Relaxed structures: H2MnO2

In H2MnO2, one Mn atom in 6 was replaced by Co, Ni or Cu. All runs used one cell of 30 atoms, in which the atoms and the lattice relaxed.

Ni substituting for Mn in H2MnO2 (C2/m), 1 in 6, spin-polarized, relaxed in rev-vdW-DF2 (VASP):
{"group": "C2/m", "cell": {"a": 10.819, "b": 9.836, "c": 5.689, "beta": 121.69}, "sites": [["H", "4i", 0.2193, 0, 0.531], ["H", "4i", 0.2232, 0.5, 0.0685], ["H", "8j", 0.2192, 0.1566, 0.0576], ["H", "8j", 0.2244, 0.3318, 0.5597], ["Mn", "2d", 0, 0.5, 0.5], ["Mn", "4g", 0, 0.3298, 0], ["Mn", "4h", 0, 0.1652, 0.5], ["Ni", "2a", 0, 0, 0], ["O", "4i", 0.1129, 0, 0.4329], ["O", "4i", 0.117, 0.5, 0.953], ["O", "8j", 0.1128, 0.1599, 0.9471], ["O", "8j", 0.118, 0.3328, 0.4536]]}
